Relaxed structures: VNi2

Films of VNi2 were cut with (001), (010) or (110) faces. Each has the bulk's composition, and bare surfaces. The in-plane lattice was held at the bulk's, and all atoms relaxed.

The (010) surface of VNi2 (Immm), 8.8 Å film, relaxed in PBEsol (Quantum ESPRESSO):
15
Lattice="7.5083 0 0 0 2.4979 0 0 0 20.0362" pbc="T T F"
Ni 1.288 1.249 6.506
Ni 6.221 1.249 6.506
V 3.754 1.249 6.608
V 0 0 8.231
Ni 2.492 0 8.26
Ni 5.016 0 8.26
Ni 1.25 1.249 10.018
V 3.754 1.249 10.018
Ni 6.258 1.249 10.018
V 0 0 11.805
Ni 2.492 0 11.776
Ni 5.016 0 11.776
V 3.754 1.249 13.428
Ni 1.288 1.249 13.53
Ni 6.221 1.249 13.53

The (010) surface of VNi2 (Immm), 8.8 Å film, relaxed in LDA (CP2K):
15
Lattice="7.4151 0 0 0 2.4652 0 0 0 20.0362" pbc="T T F"
Ni 1.269 1.233 6.535
Ni 6.146 1.233 6.535
V 3.708 1.233 6.623
V 0 0 8.248
Ni 2.459 0 8.274
Ni 4.957 0 8.274
Ni 1.238 1.233 10.018
V 3.708 1.233 10.018
Ni 6.178 1.233 10.018
V 0 0 11.788
Ni 2.459 0 11.762
Ni 4.957 0 11.762
V 3.708 1.233 13.413
Ni 1.269 1.233 13.501
Ni 6.146 1.233 13.501

The (110) surface of VNi2 (Immm), 10.2 Å film, relaxed in PBEsol (Quantum ESPRESSO):
15
Lattice="4.3133 0 0 -2.1567 3.7541 0 0 0 21.1454" pbc="T T F"
V 3.001 0 6.532
Ni 0.778 1.249 6.554
Ni -1.379 2.505 6.554
V 1.397 0 8.52
Ni 3.541 1.248 8.533
Ni 1.385 2.506 8.533
V 4.291 0 10.573
Ni 2.135 1.258 10.573
Ni -0.022 2.496 10.573
V 2.872 0 12.626
Ni 0.728 1.248 12.612
Ni -1.429 2.506 12.612
V 1.269 0 14.613
Ni 3.491 1.249 14.591
Ni 1.335 2.505 14.591

The (110) surface of VNi2 (Immm), 10.2 Å film, relaxed in LDA (CP2K):
15
Lattice="4.2755 0 0 -2.1377 3.7076 0 0 0 21.1454" pbc="T T F"
V 2.936 0 6.569
Ni 0.735 1.237 6.599
Ni -1.403 2.471 6.599
V 1.371 0 8.543
Ni 3.495 1.236 8.557
Ni 1.358 2.471 8.557
V 4.254 0 10.573
Ni 2.116 1.245 10.573
Ni -0.022 2.463 10.573
V 2.861 0 12.602
Ni 0.736 1.236 12.588
Ni -1.401 2.471 12.588
Ni 3.497 1.237 14.546
Ni 1.359 2.471 14.546
V 1.295 0 14.577
